Relaxed structures: MgZrN2

In MgZrN2, every Mg atom was replaced by Ca, Zn or Cd. Each began in the structure of MgZrN2, and the atoms and the lattice relaxed within its symmetry.

MgZrN2 (I41/amd), relaxed in PBEsol (VASP):
{"group": "I4_1/amd", "origin": 2, "cell": {"a": 4.442, "c": 9.149}, "sites": [["Mg", "4b", 0, 0.25, 0.375], ["N", "8e", 0, 0.25, 0.1157], ["Zr", "4a", 0, 0.25, 0.875]]}

MgZrN2 (I41/amd), relaxed in BEEF-vdW (VASP):
{"group": "I4_1/amd", "origin": 2, "cell": {"a": 4.484, "c": 9.239}, "sites": [["Mg", "4b", 0, 0.25, 0.375], ["N", "8e", 0, 0.25, 0.1157], ["Zr", "4a", 0, 0.25, 0.875]]}

MgZrN2 (I41/amd), relaxed in LDA (SIESTA):
{"group": "I4_1/amd", "origin": 2, "cell": {"a": 4.428, "c": 9.081}, "sites": [["Mg", "4b", 0, 0.25, 0.375], ["N", "8e", 0, 0.25, 0.1163], ["Zr", "4a", 0, 0.25, 0.875]]}

CaZrN2 (I41/amd), unstable to distortion according to a learned potential, relaxed in PBEsol (VASP):
{"group": "I4_1/amd", "origin": 2, "cell": {"a": 4.659, "c": 9.509}, "sites": [["Ca", "4b", 0, 0.25, 0.375], ["N", "8e", 0, 0.25, 0.1062], ["Zr", "4a", 0, 0.25, 0.875]]}

ZnZrN2 (I41/amd), unstable to distortion according to a learned potential, relaxed in PBEsol (VASP):
{"group": "I4_1/amd", "origin": 2, "cell": {"a": 4.374, "c": 9.521}, "sites": [["N", "8e", 0, 0.25, 0.1075], ["Zn", "4b", 0, 0.25, 0.375], ["Zr", "4a", 0, 0.25, 0.875]]}

CdZrN2 (I41/amd), relaxed in BEEF-vdW (VASP):
{"group": "I4_1/amd", "origin": 2, "cell": {"a": 4.595, "c": 10.096}, "sites": [["Cd", "4b", 0, 0.25, 0.375], ["N", "8e", 0, 0.25, 0.0952], ["Zr", "4a", 0, 0.25, 0.875]]}

CdZrN2 (I41/amd), relaxed in LDA (SIESTA):
{"group": "I4_1/amd", "origin": 2, "cell": {"a": 4.521, "c": 9.771}, "sites": [["Cd", "4b", 0, 0.25, 0.375], ["N", "8e", 0, 0.25, 0.0993], ["Zr", "4a", 0, 0.25, 0.875]]}

CdZrN2 (I41/amd), held on the lattice of MgZrN2, relaxed in PBEsol (VASP):
{"group": "I4_1/amd", "origin": 2, "cell": {"a": 4.442, "c": 9.149}, "sites": [["Cd", "4b", 0, 0.25, 0.375], ["N", "8e", 0, 0.25, 0.1066], ["Zr", "4a", 0, 0.25, 0.875]]}
